Relaxed structures: Ti3InN

In Ti3InN, one Ti atom in 24 was replaced by Si or Rh. All runs used one cell of 40 atoms, in which the atoms and the lattice relaxed.

Si substituting for Ti in Ti3InN (Pm-3m), 1 in 24, spin-polarized, relaxed in r2SCAN:
{"group": "P4/mmm", "cell": {"a": 8.485, "c": 8.136}, "sites": [["In", "4j", 0.2575, 0.2575, 0], ["In", "4k", 0.2462, 0.2462, 0.5], ["N", "2g", 0, 0, 0.2497], ["N", "2h", 0.5, 0.5, 0.2504], ["N", "4i", 0, 0.5, 0.2497], ["Si", "1a", 0, 0, 0], ["Ti", "1b", 0, 0, 0.5], ["Ti", "1c", 0.5, 0.5, 0], ["Ti", "1d", 0.5, 0.5, 0.5], ["Ti", "2e", 0, 0.5, 0.5], ["Ti", "2f", 0, 0.5, 0], ["Ti", "8s", 0, 0.2488, 0.2346], ["Ti", "8t", 0.2493, 0.5, 0.2544]]}

Si substituting for Ti in Ti3InN (Pm-3m), 1 in 24, spin-polarized, relaxed in PBEsol (doubtful):
{"group": "P4/mmm", "cell": {"a": 8.378, "c": 8.133}, "sites": [["In", "4j", 0.2581, 0.2581, 0], ["In", "4k", 0.246, 0.246, 0.5], ["N", "2g", 0, 0, 0.2481], ["N", "2h", 0.5, 0.5, 0.2502], ["N", "4i", 0, 0.5, 0.2486], ["Si", "1a", 0, 0, 0], ["Ti", "1b", 0, 0, 0.5], ["Ti", "1c", 0.5, 0.5, 0], ["Ti", "1d", 0.5, 0.5, 0.5], ["Ti", "2e", 0, 0.5, 0.5], ["Ti", "2f", 0, 0.5, 0], ["Ti", "8s", 0, 0.2486, 0.2337], ["Ti", "8t", 0.2497, 0.5, 0.2538]]}

Si substituting for Ti in Ti3InN (Pm-3m), 1 in 24, spin-polarized, relaxed in r2SCAN+rVV10:
{"group": "P4/mmm", "cell": {"a": 8.46, "c": 8.12}, "sites": [["In", "4j", 0.2575, 0.2575, 0], ["In", "4k", 0.2462, 0.2462, 0.5], ["N", "2g", 0, 0, 0.2495], ["N", "2h", 0.5, 0.5, 0.2503], ["N", "4i", 0, 0.5, 0.2496], ["Si", "1a", 0, 0, 0], ["Ti", "1b", 0, 0, 0.5], ["Ti", "1c", 0.5, 0.5, 0], ["Ti", "1d", 0.5, 0.5, 0.5], ["Ti", "2e", 0, 0.5, 0.5], ["Ti", "2f", 0, 0.5, 0], ["Ti", "8s", 0, 0.2488, 0.2347], ["Ti", "8t", 0.2493, 0.5, 0.2545]]}

Rh substituting for Ti in Ti3InN (Pm-3m), 1 in 24, spin-polarized, relaxed in r2SCAN:
{"group": "P4/mmm", "cell": {"a": 8.305, "c": 8.475}, "sites": [["In", "4j", 0.2489, 0.2489, 0], ["In", "4k", 0.2489, 0.2489, 0.5], ["N", "2g", 0, 0, 0.249], ["N", "2h", 0.5, 0.5, 0.2478], ["N", "4i", 0, 0.5, 0.2477], ["Rh", "1a", 0, 0, 0], ["Ti", "1b", 0, 0, 0.5], ["Ti", "1c", 0.5, 0.5, 0], ["Ti", "1d", 0.5, 0.5, 0.5], ["Ti", "2e", 0, 0.5, 0.5], ["Ti", "2f", 0, 0.5, 0], ["Ti", "8s", 0, 0.2483, 0.2448], ["Ti", "8t", 0.2495, 0.5, 0.2511]]}

Rh substituting for Ti in Ti3InN (Pm-3m), 1 in 24, spin-polarized, relaxed in PBEsol:
{"group": "P4/mmm", "cell": {"a": 8.27, "c": 8.348}, "sites": [["In", "4j", 0.2492, 0.2492, 0], ["In", "4k", 0.249, 0.249, 0.5], ["N", "2g", 0, 0, 0.2483], ["N", "2h", 0.5, 0.5, 0.2491], ["N", "4i", 0, 0.5, 0.2481], ["Rh", "1a", 0, 0, 0], ["Ti", "1b", 0, 0, 0.5], ["Ti", "1c", 0.5, 0.5, 0], ["Ti", "1d", 0.5, 0.5, 0.5], ["Ti", "2e", 0, 0.5, 0.5], ["Ti", "2f", 0, 0.5, 0], ["Ti", "8s", 0, 0.2481, 0.2456], ["Ti", "8t", 0.2496, 0.5, 0.2502]]}

Rh substituting for Ti in Ti3InN (Pm-3m), 1 in 24, spin-polarized, relaxed in r2SCAN+rVV10:
{"group": "P4/mmm", "cell": {"a": 8.287, "c": 8.446}, "sites": [["In", "4j", 0.2489, 0.2489, 0], ["In", "4k", 0.2489, 0.2489, 0.5], ["N", "2g", 0, 0, 0.249], ["N", "2h", 0.5, 0.5, 0.2478], ["N", "4i", 0, 0.5, 0.2478], ["Rh", "1a", 0, 0, 0], ["Ti", "1b", 0, 0, 0.5], ["Ti", "1c", 0.5, 0.5, 0], ["Ti", "1d", 0.5, 0.5, 0.5], ["Ti", "2e", 0, 0.5, 0.5], ["Ti", "2f", 0, 0.5, 0], ["Ti", "8s", 0, 0.2483, 0.2449], ["Ti", "8t", 0.2495, 0.5, 0.2511]]}
